Crystal record: TaNb3As4O4 (Cm)

TaNb3As4O4 was built from TaNO (C2/m) by replacing 75% of the Ta by Nb in an ordered pattern, then replacing N by As.

Method
We optimised the atoms and lattice with plane-wave r2SCAN in our DFT code, keeping the symmetry. For comparison we relaxed it with the hybrid HSE06 (our DFT code), PBEsol (our DFT code) and the machine-learned potential MACE-MPA-0.

Computing times, on virtual CPUs of a shared AMD EPYC server
Method | k-points | One run
r2SCAN (our DFT code) | 9×9×5 | 4.4 min on 2 CPUs
PBEsol (our DFT code) | 9×9×5 | 2.5 min on 2 CPUs
r2SCAN+D3(BJ) (our DFT code) | 9×9×5 | 2.2 min on 6 CPUs
TASK (VASP) | 9×9×5 | not given
HSE06 (our DFT code) | 9×9×5 | 1.9 min on 16 CPUs
PBE0 (our DFT code) | 5×5×3 | 90 s on 4 CPUs
MACE-MPA-0 | n/a | under 1 s on 1 CPU
One run is the wall time to compute the 12-atom cell from scratch, at fixed geometry with those k-points, plus any analysis of its bands, orbitals and charges, which differs between methods. Semilocal runs correct the energies, forces and stresses of PBE0 (our DFT code) for a coarse k-mesh, and a single run's time leaves them out.

The cell's proportions changed by 41% as it relaxed. A machine-learned potential finds that this structure, once disturbed, distorts and gains at least 49 meV per atom.

Properties
Formation energy (eV/atom): r2SCAN gives −1.254, HSE06 gives −1.152, PBEsol gives −1.100, MACE-MPA-0 gives −1.185
Volume per atom (Å³): r2SCAN gives 20.12, HSE06 gives 19.87, PBEsol gives 19.52, MACE-MPA-0 gives 20.90
Bulk modulus (GPa): MACE-MPA-0 gives 71
Highest TO phonon at Γ (cm⁻¹): r2SCAN gives 775, PBEsol gives 777, MACE-MPA-0 gives 634

It has no band gap in r2SCAN. It has none in HSE06 either.

Stability
At 0 K, r2SCAN finds a vibration that is very soft or unstable.

Structure
The crystal is monoclinic, Cm (No. 8), with a = 18.334 Å, b = 3.863 Å, c = 7.232 Å, β = 109.5°. Its sites are As 2a (0.9595, 0, 0.222), 2a (0.0402, 0, 0.776), 2a (0.7641, 0, 0.834), 2a (0.2370, 0, 0.175); O 2a (0.8579, 0, 0.520), 2a (0.1403, 0, 0.479), 2a (0.5935, 0, 0.169), 2a (0.4073, 0, 0.829); Nb 2a (0.9092, 0, 0.822), 2a (0.0913, 0, 0.175), 2a (0.1677, 0, 0.741); Ta 2a (0.8319, 0, 0.257). Ta has 4 As at 2.43 to 2.89 and 1 O at 1.80 Å.